Relaxed structures: BaPb

Films of BaPb with (100) faces were cut to different thicknesses. Each has the bulk's composition, and bare surfaces. The in-plane lattice was held at the bulk's, and all atoms relaxed.

The (100) surface of BaPb (Cmcm), 5.3 Å film, relaxed in PBEsol (VASP):
8
Lattice="12.6804 0 0 0 4.801 0 0 0 15.6493" pbc="T T F"
Ba 8.46 1.2 6.088
Ba 4.22 3.601 6.088
Pb 11.751 1.2 7.437
Pb 0.93 3.601 7.437
Pb 5.41 1.2 8.213
Pb 7.27 3.601 8.213
Ba 2.12 1.2 9.562
Ba 10.561 3.601 9.562

The (100) surface of BaPb (Cmcm), 7.9 Å film, relaxed in PBEsol (VASP):
12
Lattice="12.6804 0 0 0 4.801 0 0 0 18.2985" pbc="T T F"
Pb 11.756 1.2 6.544
Pb 0.925 3.601 6.544
Ba 8.22 1.2 6.655
Ba 4.461 3.601 6.655
Ba 1.712 1.2 9.149
Pb 5.328 1.2 9.149
Pb 7.353 3.601 9.149
Ba 10.968 3.601 9.149
Ba 8.22 1.2 11.643
Ba 4.461 3.601 11.643
Pb 11.756 1.2 11.754
Pb 0.925 3.601 11.754

The (100) surface of BaPb (Cmcm), 10.6 Å film, relaxed in PBEsol (VASP):
16
Lattice="12.6804 0 0 0 4.801 0 0 0 20.9478" pbc="T T F"
Ba 8.282 1.2 6.402
Ba 4.399 3.601 6.402
Pb 11.758 1.2 6.949
Pb 0.923 3.601 6.949
Pb 5.338 1.2 8.774
Pb 7.342 3.601 8.774
Ba 1.745 1.2 9.504
Ba 10.936 3.601 9.504
Ba 8.085 1.2 11.444
Ba 4.595 3.601 11.444
Pb 11.679 1.2 12.174
Pb 1.002 3.601 12.174
Pb 5.417 1.2 13.998
Pb 7.263 3.601 13.998
Ba 1.942 1.2 14.546
Ba 10.739 3.601 14.546
